Orthorhombic AgLiTa2O6 from first principles

This crystal was built from NaLiNb2O6 (Cmmm; itself made from LiTaO3 by substitution) by replacing Nb by Ta, then replacing Na by Ag.

The geometry is from PBE (VASP, 520 eV cutoff) under symmetry constraints. Single-point runs followed with G0W0@PBE (VASP). Values from the machine-learned potential MACE-MPA-0+D3(BJ) follow a separate relaxation.

Computing times, on virtual CPUs of a shared server
Method | k-points | One run
PBE (VASP) | 5×5×7 | not given
rSCAN (VASP) | 5×5×7 | not given
HSE06@PBE (GPAW) | 3×3×4 | 2.1 min on 4 CPUs
G0W0@PBE (VASP) | 2×2×3 | not given
MACE-MPA-0+D3(BJ) | n/a | under 1 s on 1 CPU
One run is the wall time to compute the 10-atom cell from scratch, at fixed geometry with those k-points, plus any analysis of its bands, orbitals and charges, which differs between methods.

A machine-learned potential finds that this structure, once disturbed, distorts and gains at least 29 meV per atom. The G0W0@PBE gap is rough, as its k-mesh is coarse.

{"space_group": "Cmmm (No. 65)", "abc_angstrom": [7.789, 7.829, 3.976], "angles": [90, 90, 90], "sites": [["Li", "2c", 0, 0.5, 0.5], ["O", "4f", 0.25, 0.25, 0.5], ["O", "4g", 0.1972, 0, 0], ["O", "4i", 0, 0.3114, 0], ["Ag", "2d", 0, 0, 0.5], ["Ta", "4e", 0.25, 0.25, 0]]}

Property | Method and value
Band gap (eV) | PBE gives 1.65, G0W0@PBE gives 2.97
Formation energy (eV/atom) | PBE gives −2.311, MACE-MPA-0+D3(BJ) gives −2.477
Volume per atom (Å³) | PBE gives 12.12, MACE-MPA-0+D3(BJ) gives 11.96
Bulk modulus (GPa) | PBE gives 158, MACE-MPA-0+D3(BJ) gives 166
Harmonic-mean electron mass (m_e) | PBE gives 0.428

In PBE the gap is direct; the valence edge is mainly Ag d and O p; the conduction edge is mainly Ta d.

At 0 K, PBE finds it unstable, with imaginary vibration at the zone centre (down to 202i cm⁻¹).